Relaxed structures: Ag3ZnAl6

In Ag3ZnAl6, every Zn atom was replaced by Cu or In. Each began in the structure of Ag3ZnAl6, and the atoms and the lattice relaxed within its symmetry.

Ag3CuAl6 (P-3m1), relaxed in PBEsol:
{"group": "P-3m1", "cell": {"a": 2.916, "c": 21.265}, "sites": [["Ag", "1a", 0, 0, 0], ["Ag", "2c", 0, 0, 0.3077], ["Al", "2d", "1/3", "2/3", 0.102], ["Al", "2d", "1/3", "2/3", 0.4101], ["Al", "2d", "1/3", "2/3", 0.795], ["Cu", "1b", 0, 0, 0.5]]}

Ag3InAl6 (P-3m1), unstable to distortion according to a learned potential, relaxed in PBEsol:
{"group": "P-3m1", "cell": {"a": 2.966, "c": 22.671}, "sites": [["Ag", "1a", 0, 0, 0], ["Ag", "2c", 0, 0, 0.2852], ["Al", "2d", "1/3", "2/3", 0.0947], ["Al", "2d", "1/3", "2/3", 0.3835], ["Al", "2d", "1/3", "2/3", 0.8094], ["In", "1b", 0, 0, 0.5]]}
